Pb3Cd2S5 (R3m)

This crystal was derived from Pb3Zn2S5 (Cm; itself made from PbS by substitution) by replacing Zn by Cd.

Method
We optimised the atoms and lattice with plane-wave r2SCAN+rVV10 in VASP, keeping the symmetry. We then ran the hybrid HSE06 (VASP) on the result. For comparison we relaxed it with rev-vdW-DF2 (VASP).

Computing times, on virtual CPUs of a shared AMD EPYC server
Method | k-points | One run
r2SCAN+rVV10 (VASP) | 7×7×7 | 4.8 min on 16 CPUs
rev-vdW-DF2 (VASP) | 7×7×7 | 2.3 min on 8 CPUs
HSE06 (VASP) | 4×4×4 | 15 min on 16 CPUs
One run is the wall time to compute the 10-atom cell from scratch, at fixed geometry with those k-points, plus any analysis of its bands, orbitals and charges, which differs between methods.

Spin-orbit coupling is left out of the properties listed below, though the crystal holds Pb. The formation energy's elemental references include the S8 molecule.

Structure
data_Pb3Cd2S5
_symmetry_space_group_name_H-M 'R3m'
_symmetry_Int_Tables_number 160
_cell_length_a 4.141
_cell_length_b 4.141
_cell_length_c 53.445
_cell_angle_alpha 90
_cell_angle_beta 90
_cell_angle_gamma 120
loop_
_atom_site_label
_atom_site_fract_x
_atom_site_fract_y
_atom_site_fract_z
S1 0 0 0.4945
S2 0 0 0.0959
S3 0 0 0.3626
S4 0 0 0.6273
S5 0 0 0.2288
Cd1 0 0 0.1428
Cd2 0 0 0.2757
Pb1 0 0 0.8688
Pb2 0 0 0.736
Pb3 0 0 0.0016

Cd has 4 S at 2.51 to 2.58 Å; Pb has 6 S at 2.78 to 3.24 Å.

Properties
Property | r2SCAN+rVV10 | HSE06 | rev-vdW-DF2
Band gap (eV) | 1.36 | 1.70 | 1.02
Formation energy (eV/atom) | −0.714 | n/a | −0.630
Volume per atom (Å³) | 26.45 | n/a | 26.74
Harmonic-mean electron mass (m_e) | 0.266 | n/a | n/a
Harmonic-mean hole mass (m_e) | 0.87 | n/a | n/a

In r2SCAN+rVV10 the gap is nearly direct; the valence edge is mainly S p and Pb s; the conduction edge is mainly Pb p, S s and Cd s.